Relaxed structures: LaYMn4Si4

One point defect at a time was put into LaYMn4Si4: Mn-on-Si antisite (5-fold site); Mn-on-Si antisite (4-fold site); Si-on-Mn antisite. The perfect cell has 30 atoms. Its lattice was held, and the atoms relaxed.

LaYMn4Si4 (P4/mmm), spin-polarized, relaxed in r2SCAN:
{"group": "P4/mmm", "cell": {"a": 3.934, "c": 10.733}, "sites": [["La", "1a", 0, 0, 0], ["Mn", "4i", 0, 0.5, 0.2577], ["Si", "2g", 0, 0, 0.3851], ["Si", "2h", 0.5, 0.5, 0.1316], ["Y", "1d", 0.5, 0.5, 0.5]]}

A neutral Mn-on-Si antisite (5-fold site) in LaYMn4Si4 (P4/mmm), 30-atom cell, spin-polarized, relaxed in r2SCAN (doubtful):
{"group": "Cmm2", "cell": {"a": 5.564, "b": 16.693, "c": 10.733}, "sites": [["La", "2a", 0, 0, 0.9992], ["La", "4e", 0, 0.3327, 0.0018], ["Mn", "2a", 0, 0, 0.6197], ["Mn", "4c", 0.25, 0.25, 0.2568], ["Mn", "4c", 0.25, 0.25, 0.7424], ["Mn", "8f", 0.2458, 0.4145, 0.7445], ["Mn", "8f", 0.2484, 0.0829, 0.2558], ["Si", "2a", 0, 0, 0.3889], ["Si", "2b", 0, 0.5, 0.13], ["Si", "2b", 0, 0.5, 0.8728], ["Si", "4e", 0, 0.1675, 0.1311], ["Si", "4e", 0, 0.1689, 0.87], ["Si", "4e", 0, 0.3321, 0.6131], ["Si", "4e", 0, 0.3333, 0.3826], ["Y", "2b", 0, 0.5, 0.4973], ["Y", "4e", 0, 0.1679, 0.4976]]}

A neutral Mn-on-Si antisite (5-fold site) in LaYMn4Si4 (P4/mmm), 30-atom cell, spin-polarized, relaxed in PBEsol (doubtful):
{"group": "Cmm2", "cell": {"a": 5.517, "b": 16.552, "c": 10.384}, "sites": [["La", "2a", 0, 0, 0.9964], ["La", "4e", 0, 0.3337, 0.9995], ["Mn", "2a", 0, 0, 0.6319], ["Mn", "4c", 0.25, 0.25, 0.2565], ["Mn", "4c", 0.25, 0.25, 0.7429], ["Mn", "8f", 0.2399, 0.0817, 0.7398], ["Mn", "8f", 0.2458, 0.0818, 0.2571], ["Si", "2a", 0, 0, 0.3941], ["Si", "2b", 0, 0.5, 0.1314], ["Si", "2b", 0, 0.5, 0.8635], ["Si", "4e", 0, 0.1667, 0.1314], ["Si", "4e", 0, 0.1678, 0.8683], ["Si", "4e", 0, 0.3342, 0.3795], ["Si", "4e", 0, 0.3346, 0.6204], ["Y", "2b", 0, 0.5, 0.5006], ["Y", "4e", 0, 0.1677, 0.4988]]}

A neutral Mn-on-Si antisite (4-fold site) in LaYMn4Si4 (P4/mmm), 30-atom cell, spin-polarized, relaxed in r2SCAN (doubtful):
{"group": "Cmm2", "cell": {"a": 5.564, "b": 16.693, "c": 10.733}, "sites": [["La", "2b", 0, 0.5, 0.0026], ["La", "4e", 0, 0.1682, 0.0024], ["Mn", "2a", 0, 0, 0.8754], ["Mn", "4c", 0.25, 0.25, 0.2582], ["Mn", "4c", 0.25, 0.25, 0.7418], ["Mn", "8f", 0.2479, 0.083, 0.2582], ["Mn", "8f", 0.2496, 0.4152, 0.7413], ["Si", "2a", 0, 0, 0.1255], ["Si", "2b", 0, 0.5, 0.3846], ["Si", "2b", 0, 0.5, 0.6113], ["Si", "4e", 0, 0.1669, 0.3855], ["Si", "4e", 0, 0.1688, 0.6123], ["Si", "4e", 0, 0.332, 0.8702], ["Si", "4e", 0, 0.3338, 0.1335], ["Y", "2a", 0, 0, 0.499], ["Y", "4e", 0, 0.3329, 0.4979]]}

A neutral Mn-on-Si antisite (4-fold site) in LaYMn4Si4 (P4/mmm), 30-atom cell, spin-polarized, relaxed in PBEsol (doubtful):
{"group": "Cmm2", "cell": {"a": 5.517, "b": 16.552, "c": 10.384}, "sites": [["La", "2b", 0, 0.5, 0.9997], ["La", "4e", 0, 0.1676, 0.0003], ["Mn", "2a", 0, 0, 0.8588], ["Mn", "4c", 0.25, 0.25, 0.2575], ["Mn", "4c", 0.25, 0.25, 0.7427], ["Mn", "8f", 0.2402, 0.081, 0.746], ["Mn", "8f", 0.247, 0.0819, 0.2568], ["Si", "2a", 0, 0, 0.122], ["Si", "2b", 0, 0.5, 0.3827], ["Si", "2b", 0, 0.5, 0.6215], ["Si", "4e", 0, 0.1664, 0.3814], ["Si", "4e", 0, 0.1674, 0.6191], ["Si", "4e", 0, 0.3343, 0.134], ["Si", "4e", 0, 0.3348, 0.8649], ["Y", "2a", 0, 0, 0.5037], ["Y", "4e", 0, 0.3333, 0.5003]]}

A neutral Si-on-Mn antisite in LaYMn4Si4 (P4/mmm), 30-atom cell, spin-polarized, relaxed in r2SCAN:
30
Lattice="3.9345 -3.9345 0 -3.9345 -7.869 0 0 0 -10.7335" pbc="T T T"
La 0.007 -7.877 -10.732
La 0 -3.934 -10.732
La 3.928 -3.927 -10.732
Si -1.904 -5.902 -9.396
Si 1.904 -1.967 -9.396
Si 1.967 -5.902 -9.315
Si 0 -9.836 -7.99
Mn -1.967 -7.869 -7.974
Mn 1.955 -7.886 -7.968
Mn 0.007 -5.891 -7.97
Mn 1.98 -3.917 -7.968
Mn -0.007 -1.978 -7.97
Si -0.001 -7.806 -6.562
Si 0 -3.934 -6.602
Si 0.001 -0.063 -6.562
Y -1.962 -9.839 -5.359
Y -1.972 -5.899 -5.359
Y 1.967 -5.902 -5.369
Si 0.006 -11.783 -4.123
Si -0.006 -7.889 -4.123
Si 0 -3.934 -4.136
Mn -1.967 -7.869 -2.757
Mn 0.001 -5.905 -2.768
Mn -1.969 -3.94 -2.76
Mn 1.969 -3.929 -2.76
Mn -0.001 -1.964 -2.768
Mn 0 -9.836 -2.746
Si -1.966 -9.829 -1.401
Si -1.968 -5.909 -1.401
Si 1.967 -5.902 -1.402

A neutral Si-on-Mn antisite in LaYMn4Si4 (P4/mmm), 30-atom cell, spin-polarized, relaxed in PBEsol:
30
Lattice="3.9014 -3.9014 0 -3.9014 -7.8028 0 0 0 -10.3836" pbc="T T T"
Si -1.865 -5.862 -9.093
Si 1.865 -1.941 -9.093
Si 1.951 -5.852 -9.009
Si 0 -9.754 -7.735
Mn -1.951 -7.803 -7.721
Mn 1.918 -7.837 -7.721
Mn 0.005 -5.842 -7.722
Mn 1.983 -3.867 -7.721
Mn -0.005 -1.961 -7.722
Si -0.01 -7.715 -6.37
Si 0 -3.901 -6.436
Si 0.01 -0.088 -6.37
Y 1.951 -5.852 -5.183
Y -1.957 -5.841 -5.175
Y 1.957 -1.962 -5.175
Si 0 -3.901 -3.965
Si 0.001 -11.696 -3.943
Si -0.001 -7.811 -3.943
Mn 0 -9.754 -2.652
Mn -1.951 -7.803 -2.657
Mn 0.01 -5.849 -2.666
Mn -1.948 -3.901 -2.66
Mn 1.948 -3.902 -2.66
Mn -0.01 -1.954 -2.666
Si -1.944 -5.854 -1.369
Si 1.951 -5.852 -1.352
Si 1.944 -1.949 -1.369
La 0.013 -7.811 -0.011
La 0 -3.901 -0.008
La 3.888 -3.894 -0.011
